Monoclinic Hf5MnAs4 from first principles

Hf5MnAs4 was derived from Mn3As2 (C2/m) by replacing 83.3% of the Mn by Hf in an ordered pattern.

We optimised the atoms and lattice with plane-wave PBEsol, keeping the symmetry. For comparison we relaxed it with the machine-learned potential SevenNet-l3i5.

Computing times, on virtual CPUs of a shared Intel Xeon (Granite Rapids) server
Method | k-points | One run
PBEsol | 10×10×10 | 2.6 min on 16 CPUs
SevenNet-l3i5 | n/a | under 1 s on 1 CPU
One run is the wall time to compute the 10-atom cell from scratch, at fixed geometry with those k-points, plus any analysis of its bands, orbitals and charges, which differs between methods.

The density of states is a broadened average over interpolated bands, and can be 20% or more from the value at the Fermi level itself. The formation energy's elemental references include antiferromagnetic fcc Mn. Bulk Hf5MnAs4 was computed with parallel spins. At its relaxed geometry under PBEsol, one antiparallel start ends about 65 meV per magnetic atom higher, and no other order was tried.

{"space_group": "C2/m (No. 12)", "abc_angstrom": [13.301, 3.676, 9.624], "angles": [90, 129.89, 90], "sites": [["Hf", "4i", 0.2992, 0, 0.6701], ["Hf", "4i", 0.3925, 0, 0.0771], ["Hf", "2d", 0, 0.5, 0.5], ["Mn", "2a", 0, 0, 0], ["As", "4i", 0.0544, 0, 0.3384], ["As", "4i", 0.2516, 0, 0.1831]]}

Property | PBEsol | SevenNet-l3i5
Formation energy (eV/atom) | −0.857 | −0.839
Spin moment per atom (μB) | 0.14 | n/a
Volume per atom (Å³) | 18.05 | 18.34
Bulk modulus (GPa) | n/a | 126
Density of states within 0.4 eV of E_F (states/eV per atom) | 0.53 | n/a

It has no band gap in PBEsol, and the states at the Fermi level are mainly Hf d and Mn d.

At 0 K, SevenNet-l3i5 finds no imaginary vibration in a supercell of 40 atoms.